Triclinic AlIn5P5As from first principles

This crystal was built from Ga6P5As (R3; itself made from GaP by substitution) by replacing Ga by In, then replacing 16.7% of the In by Al in an ordered pattern.

PBE: plane-wave DFT (VASP), gave the structure
HSE06@PBE: hybrid DFT (GPAW), at the PBE geometry
PET-OMAD-S: machine-learned potential, relaxed for itself

Computing times, on virtual CPUs of a shared server
Method | k-points | One run
PBE (VASP) | 5×5×5 | not given
HSE06@PBE (GPAW) | 3×3×3 | 4.8 min on 6 CPUs
PET-OMAD-S | n/a | under 1 s on 1 CPU
One run is the wall time to compute the 12-atom cell from scratch, at fixed geometry with those k-points, plus any analysis of its bands, orbitals and charges, which differs between methods.

The formation energy's elemental references include orthorhombic P.

Property | Method and value
Band gap (eV) | PBE gives 0.70, HSE06@PBE gives 1.34
Formation energy (eV/atom) | PBE gives −0.284, PET-OMAD-S gives −0.251
Volume per atom (Å³) | PBE gives 25.86, PET-OMAD-S gives 24.92
Bulk modulus (GPa) | PET-OMAD-S gives 65

In PBE the gap is direct; the valence edge is mainly P p; the conduction edge is mainly In s and P s. The tight-binding model GFN1-xTB has no result, as it failed a test of convergence.

At 0 K, PET-OMAD-S finds no imaginary vibration at the zone centre. Its PBE energy of mixing from In6P5As and Al6P5As in the R3 structure is +6 meV/atom.

The crystal is triclinic (P1). Its primitive cell in POSCAR format:
AlIn5P5As
1.0
3.6117 -2.0863 -6.848
-3.6157 -2.0791 -6.8523
-0.0082 4.1837 -6.8557
P Al In As
5 1 5 1
Direct
0.9496 0.2879 0.6182
0.6231 0.9538 0.2909
0.7972 0.8102 0.7751
0.2969 0.6282 0.9589
0.4745 0.4385 0.4628
0.8242 0.1688 0.5092
0.9932 0.0032 0.9967
0.505 0.8224 0.1659
0.6733 0.6682 0.6628
0.1721 0.5092 0.8272
0.3321 0.3271 0.3369
0.1067 0.1303 0.1435